Relaxed structures: Ge5SiN8

One point defect at a time was put into Ge5SiN8: N vacancy (next to 3 Ge); Cu interstitial. The perfect cell has 28 atoms. Its lattice was held, and the atoms relaxed.

A neutral N vacancy (next to 3 Ge) in Ge5SiN8 (I-4), 28-atom cell, spin-polarized, relaxed in PBEsol (Quantum ESPRESSO):
27
Lattice="0 0 6.7144 -6.7731 0 0 0 -6.7731 0" pbc="T T T"
N -6.611 -4.783 0.649
Ge -5.103 -5.844 0.851
Ge -1.627 -1.003 0.918
N -3.554 -4.833 0.98
N -3.242 -1.947 0.97
Ge -0.088 -3.208 1.626
N -5.396 -0.216 2.301
N -1.428 -6.614 2.367
Ge -2.502 -5.102 2.489
Ge -4.266 -1.693 2.499
N -5.312 -3.19 2.667
N -1.508 -3.591 2.754
Si -0.008 -0.014 3.37
N -3.567 -5.299 3.98
N -3.203 -1.484 3.991
Ge -5.096 -4.268 4.163
Ge -1.692 -2.509 4.224
N -6.605 -5.344 4.349
N -0.155 -1.467 4.341
Ge -3.373 -0.007 5.07
N -4.769 -3.219 5.654
N -1.884 -3.524 5.787
Ge -0.864 -5.101 5.88
Ge -5.89 -1.719 5.915
N -1.853 -6.651 6.134
N -4.899 -0.142 6.078
Si -3.385 -3.396 6.709

A neutral Cu interstitial in Ge5SiN8 (I-4), 28-atom cell, spin-polarized, relaxed in PBEsol (Quantum ESPRESSO):
29
Lattice="0 0 6.7144 -6.7731 0 0 0 -6.7731 0" pbc="T T T"
N -6.478 -4.816 0.593
N -0.123 -1.878 0.621
Ge -1.723 -0.959 0.794
Ge -5.041 -5.902 0.903
N -3.338 -2.036 0.867
N -3.504 -4.877 0.979
Ge -6.758 -3.371 1.657
N -1.061 -6.174 2.276
Ge -4.289 -1.776 2.434
N -5.238 -0.187 2.413
Ge -2.462 -4.938 2.505
N -1.492 -3.417 2.711
N -5.271 -3.269 2.697
Cu -2.24 -0.581 2.976
Si -6.632 -6.709 3.42
N -3.515 -5.232 4.009
N -3.281 -1.612 4.106
Ge -5.055 -4.251 4.21
Ge -1.602 -2.549 4.313
N -6.518 -5.312 4.426
N -0.089 -1.436 4.359
Ge -3.381 -6.732 5.092
N -4.791 -3.23 5.684
N -1.89 -3.616 5.775
Ge -0.81 -5.122 5.905
Ge -5.811 -1.7 5.879
N -1.834 -6.638 6.039
N -4.874 -0.143 6.099
Si -3.394 -3.474 6.67
